Sr2HfRuO6 (P4/mmm)

This crystal was modelled from Sr2ZrRuO6 (P4/mmm; itself made from SrRuO3 by substitution) by replacing Zr by Hf.

How was it computed?
The geometry is from PBEsol (VASP, 520 eV cutoff) under symmetry constraints. Values from the machine-learned potential SevenNet-0 and LDA (our DFT code) follow a separate relaxation.

Computing times, on virtual CPUs of a shared Intel Xeon (Granite Rapids) server
Method | k-points | One run
PBEsol (VASP) | 6×6×8 | not given
LDA (our DFT code) | 6×6×8 | 1.8 min on 2 CPUs
HSE06 (our DFT code) | 3×3×4 | 5.2 min on 2 CPUs
SevenNet-0 | n/a | under 1 s on 1 CPU
One run is the wall time to compute the 10-atom cell from scratch, at fixed geometry with those k-points, plus any analysis of its bands, orbitals and charges, which differs between methods.

A machine-learned potential finds that this structure, once disturbed, distorts and gains at least 16 meV per atom. The last PBEsol run on this cell left a stress of 1.6 GPa, so it isn't at rest in the electronic state that this run found. The density of states is a broadened average over interpolated bands, and can be 20% or more from the value at the Fermi level itself. The spins were started parallel, and another order may lie lower.

Where are the atoms?
The crystal is tetragonal (P4/mmm). Its primitive cell in fractional coordinates:
a, b, c = 5.656, 5.656, 4.005 Å; α, β, γ = 90°, 90°, 90°
O 0.7543 0.2457 0
O 0.2457 0.2457 0
O 0 0 0.5
O 0.2457 0.7543 0
O 0.7543 0.7543 0
O 0.5 0.5 0.5
Sr 0 0.5 0.5
Sr 0.5 0 0.5
Hf 0.5 0.5 0
Ru 0 0 0

What does the calculation predict?
Property | PBEsol | SevenNet-0 | LDA
Formation energy (eV/atom) | −2.683 | −2.572 | n/a
Spin moment per atom (μB) | 0.11 | n/a | 0.00
Volume per atom (Å³) | 12.81 | 13.43 | n/a
Bulk modulus (GPa) | n/a | 157 | n/a
Density of states at E_F (states/eV per atom) | 0.40 | n/a | 0.43

It has no band gap in PBEsol, and the states at the Fermi level are mainly Ru d and O p. PBEsol in our DFT code has no result, as its electronic state failed the program's own checks.

What is known of its stability?
At 0 K, SevenNet-0 finds it unstable, with imaginary vibration at the zone centre (down to 138i cm⁻¹).